Relaxed structures: RuSi

One point defect at a time was put into RuSi: Ru vacancy; Si-on-Ru antisite. The perfect cell has 32 atoms. Its lattice was held, and the atoms relaxed.

A neutral Ru vacancy in RuSi (P213), 32-atom cell, relaxed in PBEsol (VASP):
{"group": "R3", "cell": {"a": 13.265, "c": 8.123}, "sites": [["Ru", "9b", 0.0418, 0.707, 0.9583], ["Ru", "9b", 0.0448, 0.2008, 0.9513], ["Ru", "9b", 0.1259, 0.0039, 0.6233], ["Ru", "9b", 0.1646, 0.4572, 0.9576], ["Ru", "9b", 0.1651, 0.3336, 0.4634], ["Si", "3a", 0, 0, 0.8588], ["Si", "9b", 0.0025, 0.5001, 0.838], ["Si", "9b", 0.0204, 0.3869, 0.3874], ["Si", "9b", 0.0249, 0.8889, 0.3844], ["Si", "9b", 0.0291, 0.8088, 0.7187], ["Si", "9b", 0.1828, 0.136, 0.0542]]}

A neutral Si-on-Ru antisite in RuSi (P213), 32-atom cell, spin-polarized, relaxed in PBEsol (VASP):
{"group": "R3", "cell": {"a": 13.265, "c": 8.123}, "sites": [["Ru", "9b", 0.0445, 0.7012, 0.9535], ["Ru", "9b", 0.0486, 0.2027, 0.9525], ["Ru", "9b", 0.128, 0.0047, 0.6228], ["Ru", "9b", 0.1636, 0.337, 0.4651], ["Ru", "9b", 0.1738, 0.4708, 0.9469], ["Si", "3a", 0, 0, 0.1745], ["Si", "3a", 0, 0, 0.8442], ["Si", "9b", 0.0191, 0.387, 0.388], ["Si", "9b", 0.0239, 0.8775, 0.4034], ["Si", "9b", 0.0288, 0.8085, 0.7216], ["Si", "9b", 0.1668, 0.3367, 0.1671], ["Si", "9b", 0.1882, 0.7197, 0.7061]]}
